Relaxed structures: NaLiCr2F8

Biaxial strain was applied to NaLiCr2F8 in the (100) plane. Positive strain is tensile. Indices refer to the conventional cell of the ordered crystal (Immm). The atoms and the rest of the lattice relaxed, so that the only stress is the imposed one.

NaLiCr2F8 (Immm), +0.8% biaxial strain in the (100) plane, spin-polarized, relaxed in PBEsol:
{"group": "Immm", "cell": {"a": 6.038, "b": 6.615, "c": 7.206}, "sites": [["Cr", "4e", 0.2472, 0.5, 0.5], ["F", "4i", 0, 0, 0.1698], ["F", "4j", 0, 0.5, 0.3283], ["F", "8n", 0.2326, 0.2173, 0.5], ["Li", "2c", 0, 0, 0.5], ["Na", "2d", 0, 0.5, 0]]}

NaLiCr2F8 (Immm), +1.6% biaxial strain in the (100) plane, spin-polarized, relaxed in PBEsol:
{"group": "Immm", "cell": {"a": 6.022, "b": 6.667, "c": 7.263}, "sites": [["Cr", "4e", 0.2472, 0.5, 0.5], ["F", "4i", 0, 0, 0.1689], ["F", "4j", 0, 0.5, 0.3292], ["F", "8n", 0.2332, 0.2189, 0.5], ["Li", "2c", 0, 0, 0.5], ["Na", "2d", 0, 0.5, 0]]}

NaLiCr2F8 (Immm), +2.4% biaxial strain in the (100) plane, spin-polarized, relaxed in PBEsol:
{"group": "Immm", "cell": {"a": 6.009, "b": 6.72, "c": 7.32}, "sites": [["Cr", "4e", 0.2473, 0.5, 0.5], ["F", "4i", 0, 0, 0.1679], ["F", "4j", 0, 0.5, 0.3301], ["F", "8n", 0.2338, 0.2204, 0.5], ["Li", "2c", 0, 0, 0.5], ["Na", "2d", 0, 0.5, 0]]}

NaLiCr2F8 (Immm), +2.4% biaxial strain in the (100) plane, other dimensions held, spin-polarized, relaxed in PBEsol:
{"group": "Immm", "cell": {"a": 6.055, "b": 6.72, "c": 7.32}, "sites": [["Cr", "4e", 0.2473, 0.5, 0.5], ["F", "4i", 0, 0, 0.1671], ["F", "4j", 0, 0.5, 0.331], ["F", "8n", 0.2339, 0.2204, 0.5], ["Li", "2c", 0, 0, 0.5], ["Na", "2d", 0, 0.5, 0]]}
